Computed properties of CsGaTeS (Cc)

CsGaTeS was derived from CsGaS2 (C2/c) by replacing 50% of the S by Te in an ordered pattern.

Method
We optimised the atoms and lattice with plane-wave PBE in GPAW, keeping the symmetry. We then ran the hybrid HSE06 (VASP) and MS2 (VASP) on the result. For comparison we relaxed it with the machine-learned potential PET-OMat-S+D3(BJ).

Computing times, on virtual CPUs of a shared server
Method | k-points | One run
PBE (GPAW) | 4×4×5 | 90 s on 2 CPUs
MS2 (VASP) | 4×4×5 | not given
HSE06 (VASP) | 3×3×3 | not given
PET-OMat-S+D3(BJ) | n/a | under 1 s on 1 CPU
One run is the wall time to compute the 8-atom cell from scratch, at fixed geometry with those k-points, plus any analysis of its bands, orbitals and charges, which differs between methods.

Spin-orbit coupling is left out of the properties listed below, though the crystal holds Te. The formation energy's elemental references include the S8 molecule.

Properties
Band gap (eV): PBE gives 2.24, HSE06 gives 3.15, MS2 gives 2.55
Formation energy (eV/atom): PBE gives −0.902, PET-OMat-S+D3(BJ) gives −0.917
Volume per atom (Å³): PBE gives 38.97, PET-OMat-S+D3(BJ) gives 35.52
Bulk modulus (GPa): PET-OMat-S+D3(BJ) gives 13
Harmonic-mean hole mass (m_e): PBE gives 1.60

In PBE the gap is indirect; the valence edge is mainly Te p; the conduction edge is mainly Ga s and Te p.

Stability
At 0 K, PET-OMat-S+D3(BJ) finds no imaginary vibration in a supercell of 64 atoms.

Structure
data_CsGaTeS
_symmetry_space_group_name_H-M 'Cc'
_symmetry_Int_Tables_number 9
_cell_length_a 8.788
_cell_length_b 12.461
_cell_length_c 6.418
_cell_angle_alpha 90
_cell_angle_beta 117.48
_cell_angle_gamma 90
loop_
_atom_site_label
_atom_site_fract_x
_atom_site_fract_y
_atom_site_fract_z
S1 0.1685 0.0883 0.1322
Te1 0.3181 0.6246 0.3994
Ga1 0.0048 0.0036 0.7736
Cs1 0.0086 0.3613 0.1948

Ga has 2 S at 2.33 and 2 Te at 2.66 to 2.67 Å.